Relaxed structures: AgCuCl2

In AgCuCl2, every Cu atom was replaced by Li, Na or Au. Each began in the structure of AgCuCl2, and the atoms and the lattice relaxed within its symmetry.

AgCuCl2 (R-3m), unstable to distortion according to a learned potential, relaxed in PBEsol (GPAW):
{"group": "R-3m", "cell": {"a": 3.587, "c": 19.189}, "sites": [["Ag", "3b", 0, 0, 0.5], ["Cl", "6c", 0, 0, 0.2605], ["Cu", "3a", 0, 0, 0]]}

AgLiCl2 (R-3m), relaxed in PBEsol (GPAW):
{"group": "R-3m", "cell": {"a": 3.729, "c": 18.482}, "sites": [["Ag", "3b", 0, 0, 0.5], ["Cl", "6c", 0, 0, 0.2567], ["Li", "3a", 0, 0, 0]]}

AgAuCl2 (R-3m), unstable to distortion according to a learned potential, relaxed in PBEsol (GPAW):
{"group": "R-3m", "cell": {"a": 3.997, "c": 17.526}, "sites": [["Ag", "3b", 0, 0, 0.5], ["Au", "3a", 0, 0, 0], ["Cl", "6c", 0, 0, 0.25]]}

AgNaCl2 (R-3m), held on the lattice of AgCuCl2, relaxed in PBEsol (GPAW):
{"group": "R-3m", "cell": {"a": 3.587, "c": 19.188}, "sites": [["Ag", "3b", 0, 0, 0.5], ["Cl", "6c", 0, 0, 0.251], ["Na", "3a", 0, 0, 0]]}
